Relaxed structures: InAlN2

In InAlN2, every Al atom was replaced by B, Sc or Ga. Each began in the structure of InAlN2, and the atoms and the lattice relaxed within its symmetry.

InAlN2 (P-3m1), unstable to distortion according to a learned potential, relaxed in PBEsol (VASP):
{"group": "P-3m1", "cell": {"a": 3.563, "c": 9.125}, "sites": [["Al", "2d", "1/3", "2/3", 0.6088], ["In", "2d", "1/3", "2/3", 0.1412], ["N", "2d", "1/3", "2/3", 0.3931], ["N", "2d", "1/3", "2/3", 0.8451]]}

InAlN2 (P-3m1), unstable to distortion according to a learned potential, relaxed in LDA (our DFT code):
{"group": "P-3m1", "cell": {"a": 3.533, "c": 9.035}, "sites": [["Al", "2d", "1/3", "2/3", 0.609], ["In", "2d", "1/3", "2/3", 0.1408], ["N", "2d", "1/3", "2/3", 0.393], ["N", "2d", "1/3", "2/3", 0.8455]]}

InAlN2 (P-3m1), unstable to distortion according to a learned potential, relaxed in r2SCAN (our DFT code):
{"group": "P-3m1", "cell": {"a": 3.567, "c": 9.11}, "sites": [["Al", "2d", "1/3", "2/3", 0.6083], ["In", "2d", "1/3", "2/3", 0.1417], ["N", "2d", "1/3", "2/3", 0.3935], ["N", "2d", "1/3", "2/3", 0.8452]]}

InBN2 (P-3m1), unstable to distortion according to a learned potential, relaxed in PBEsol (VASP):
{"group": "P-3m1", "cell": {"a": 3.621, "c": 8.934}, "sites": [["B", "2d", "1/3", "2/3", 0.5996], ["In", "2d", "1/3", "2/3", 0.1528], ["N", "2d", "1/3", "2/3", 0.446], ["N", "2d", "1/3", "2/3", 0.7578]]}

InBN2 (P-3m1), unstable to distortion according to a learned potential, relaxed in LDA (our DFT code):
{"group": "P-3m1", "cell": {"a": 3.562, "c": 8.875}, "sites": [["B", "2d", "1/3", "2/3", 0.5992], ["In", "2d", "1/3", "2/3", 0.151], ["N", "2d", "1/3", "2/3", 0.4449], ["N", "2d", "1/3", "2/3", 0.7578]]}

InBN2 (P-3m1), unstable to distortion according to a learned potential, relaxed in r2SCAN (our DFT code) (doubtful: it relaxed to a cell whose proportions differ from the given one's by over 8%):
{"group": "P-3m1", "cell": {"a": 3.863, "c": 8.558}, "sites": [["B", "2d", "1/3", "2/3", 0.5965], ["In", "2d", "1/3", "2/3", 0.1806], ["N", "2d", "1/3", "2/3", 0.4404], ["N", "2d", "1/3", "2/3", 0.761]]}

InScN2 (P-3m1), relaxed in PBEsol (VASP):
{"group": "P-3m1", "cell": {"a": 3.725, "c": 9.272}, "sites": [["In", "2d", "1/3", "2/3", 0.1305], ["N", "2d", "1/3", "2/3", 0.3865], ["N", "2d", "1/3", "2/3", 0.8705], ["Sc", "2d", "1/3", "2/3", 0.621]]}

InScN2 (P-3m1), relaxed in LDA (our DFT code):
{"group": "P-3m1", "cell": {"a": 3.689, "c": 9.179}, "sites": [["In", "2d", "1/3", "2/3", 0.1309], ["N", "2d", "1/3", "2/3", 0.3868], ["N", "2d", "1/3", "2/3", 0.8704], ["Sc", "2d", "1/3", "2/3", 0.6211]]}

InScN2 (P-3m1), relaxed in r2SCAN (our DFT code):
{"group": "P-3m1", "cell": {"a": 3.738, "c": 9.298}, "sites": [["In", "2d", "1/3", "2/3", 0.1299], ["N", "2d", "1/3", "2/3", 0.3854], ["N", "2d", "1/3", "2/3", 0.8707], ["Sc", "2d", "1/3", "2/3", 0.6212]]}

InGaN2 (P-3m1), unstable to distortion according to a learned potential, relaxed in PBEsol (VASP):
{"group": "P-3m1", "cell": {"a": 3.581, "c": 9.402}, "sites": [["Ga", "2d", "1/3", "2/3", 0.6124], ["In", "2d", "1/3", "2/3", 0.1366], ["N", "2d", "1/3", "2/3", 0.3896], ["N", "2d", "1/3", "2/3", 0.8572]]}

InGaN2 (P-3m1), unstable to distortion according to a learned potential, relaxed in LDA (our DFT code):
{"group": "P-3m1", "cell": {"a": 3.548, "c": 9.308}, "sites": [["Ga", "2d", "1/3", "2/3", 0.6125], ["In", "2d", "1/3", "2/3", 0.1365], ["N", "2d", "1/3", "2/3", 0.3896], ["N", "2d", "1/3", "2/3", 0.857]]}

InGaN2 (P-3m1), unstable to distortion according to a learned potential, relaxed in r2SCAN (our DFT code):
{"group": "P-3m1", "cell": {"a": 3.587, "c": 9.389}, "sites": [["Ga", "2d", "1/3", "2/3", 0.612], ["In", "2d", "1/3", "2/3", 0.1371], ["N", "2d", "1/3", "2/3", 0.3898], ["N", "2d", "1/3", "2/3", 0.8571]]}

InGaN2 (P-3m1), held on the lattice of InAlN2, relaxed in PBEsol (VASP):
{"group": "P-3m1", "cell": {"a": 3.563, "c": 9.125}, "sites": [["Ga", "2d", "1/3", "2/3", 0.6141], ["In", "2d", "1/3", "2/3", 0.1344], ["N", "2d", "1/3", "2/3", 0.3885], ["N", "2d", "1/3", "2/3", 0.8588]]}

InGaN2 (P-3m1), held on the lattice of InAlN2, relaxed in LDA (our DFT code):
{"group": "P-3m1", "cell": {"a": 3.533, "c": 9.035}, "sites": [["Ga", "2d", "1/3", "2/3", 0.6142], ["In", "2d", "1/3", "2/3", 0.1345], ["N", "2d", "1/3", "2/3", 0.3885], ["N", "2d", "1/3", "2/3", 0.8585]]}

InGaN2 (P-3m1), held on the lattice of InAlN2, relaxed in r2SCAN (our DFT code):
{"group": "P-3m1", "cell": {"a": 3.567, "c": 9.11}, "sites": [["Ga", "2d", "1/3", "2/3", 0.6139], ["In", "2d", "1/3", "2/3", 0.1349], ["N", "2d", "1/3", "2/3", 0.3886], ["N", "2d", "1/3", "2/3", 0.8588]]}
